Relaxed structures: Al4P3As

A uniaxial stress strained Al4P3As along [1-100]. Positive strain is tensile. Indices refer to the conventional cell of the ordered crystal (R3m). On the cubic axes of the simpler crystal in which P and As aren't told apart, [1-100] is of the type <211>. The atoms and the rest of the lattice relaxed, so that the only stress is the imposed one.

Al4P3As (R3m), -1% uniaxial strain along [1-100], relaxed in PBE (VASP):
{"group": "Cm", "cell": {"a": 6.743, "b": 3.945, "c": 13.07, "beta": 100.15}, "sites": [["Al", "2a", 0.0002, 0.5, 0.5021], ["Al", "2a", 0.249, 0, 0.7483], ["Al", "2a", 0.2515, 0.5, 0.2561], ["Al", "2a", 0.4976, 0.5, 0.9943], ["As", "2a", 0.0627, 0, 0.1866], ["P", "2a", 0.063, 0.5, 0.6875], ["P", "2a", 0.3117, 0, 0.9338], ["P", "2a", 0.3143, 0.5, 0.4413]]}

Al4P3As (R3m), -2% uniaxial strain along [1-100], relaxed in PBE (VASP):
{"group": "Cm", "cell": {"a": 6.674, "b": 3.959, "c": 13.097, "beta": 100.3}, "sites": [["Al", "2a", 0.2485, 0, 0.7485], ["Al", "2a", 0.2509, 0.5, 0.2563], ["Al", "2a", 0.4971, 0.5, 0.9945], ["Al", "2a", 0.4999, 0, 0.5022], ["As", "2a", 0.0632, 0, 0.1864], ["P", "2a", 0.0635, 0.5, 0.6873], ["P", "2a", 0.3121, 0, 0.9336], ["P", "2a", 0.3149, 0.5, 0.4412]]}

Al4P3As (R3m), -3% uniaxial strain along [1-100], relaxed in PBE (VASP):
{"group": "Cm", "cell": {"a": 6.606, "b": 3.974, "c": 13.123, "beta": 100.49}, "sites": [["Al", "2a", 0.248, 0, 0.7486], ["Al", "2a", 0.2503, 0.5, 0.2565], ["Al", "2a", 0.4965, 0.5, 0.9947], ["Al", "2a", 0.4994, 0, 0.5024], ["As", "2a", 0.0637, 0, 0.1862], ["P", "2a", 0.064, 0.5, 0.6872], ["P", "2a", 0.3126, 0, 0.9334], ["P", "2a", 0.3154, 0.5, 0.441]]}

Al4P3As (R3m), -3% uniaxial strain along [1-100], other dimensions held, relaxed in PBE (VASP):
{"group": "Cm", "cell": {"a": 6.606, "b": 3.932, "c": 13.031, "beta": 99.73}, "sites": [["Al", "2a", 0.0004, 0.5, 0.4975], ["Al", "2a", 0.0039, 0, 0.0053], ["Al", "2a", 0.2495, 0, 0.7434], ["Al", "2a", 0.2521, 0.5, 0.2513], ["As", "2a", 0.436, 0.5, 0.814], ["P", "2a", 0.1844, 0, 0.559], ["P", "2a", 0.1878, 0.5, 0.0666], ["P", "2a", 0.4361, 0, 0.3129]]}
